Crystal record: RuNiCu3Al5 (P4mm)

This crystal was built from CoNiCu3Al5 (P4mm; itself made from AlCu by substitution) by replacing Co by Ru.

Structure relaxed by PBEsol in a DFT program. Relaxed separately: the hybrid HSE06, the machine-learned potential MACE-MPA-0 and r2SCAN.

Computing times, on virtual CPUs of a shared AMD EPYC server
Method | k-points | One run
PBEsol | 11×11×2 | 35 s on 1 CPU
r2SCAN | 11×11×2 | 44 s on 1 CPU
HSE06 | 10×10×2 | 91 s on 4 CPUs
MACE-MPA-0 | n/a | under 1 s on 1 CPU
One run is the wall time to compute the 10-atom cell from scratch, at fixed geometry with those k-points, plus any analysis of its bands, orbitals and charges, which differs between methods.

The properties listed below are for a state with no moment on Ni. HSE06 tends to make a metal's bands too wide and its moments too large, so a GGA is often nearer to measurement. The density of states is a broadened average over interpolated bands, and can be 20% or more from the value at the Fermi level itself.

Property | Method and value
Formation energy (eV/atom) | PBEsol gives −0.428, HSE06 gives −0.503, MACE-MPA-0 gives −0.419, r2SCAN gives −0.459
Volume per atom (Å³) | PBEsol gives 12.73, HSE06 gives 12.97, MACE-MPA-0 gives 13.01, r2SCAN gives 12.78
Bulk modulus (GPa) | MACE-MPA-0 gives 146, r2SCAN gives 157
Density of states at E_F (states/eV per atom) | PBEsol gives 0.23, HSE06 gives 0.16, r2SCAN gives 0.21
Shear modulus (GPa) | MACE-MPA-0 gives 65, r2SCAN gives 86
Debye temperature from elasticity (K) | MACE-MPA-0 gives 458, r2SCAN gives 524
Highest phonon at Γ (cm⁻¹) | MACE-MPA-0 gives 346, r2SCAN gives 401

It has no band gap in PBEsol. It has none in HSE06 either.

At 0 K, r2SCAN finds no imaginary vibration at the zone centre.

The crystal is tetragonal (P4mm). Its primitive cell in fractional coordinates:
a, b, c = 2.981, 2.981, 14.331 Å; α, β, γ = 90°, 90°, 90°
Al 0 0 0.998
Al 0 0 0.2037
Al 0 0 0.3986
Al 0 0 0.6052
Al 0 0 0.7943
Ru 0.5 0.5 0.3004
Ni 0.5 0.5 0.7019
Cu 0.5 0.5 0.0985
Cu 0.5 0.5 0.5032
Cu 0.5 0.5 0.8963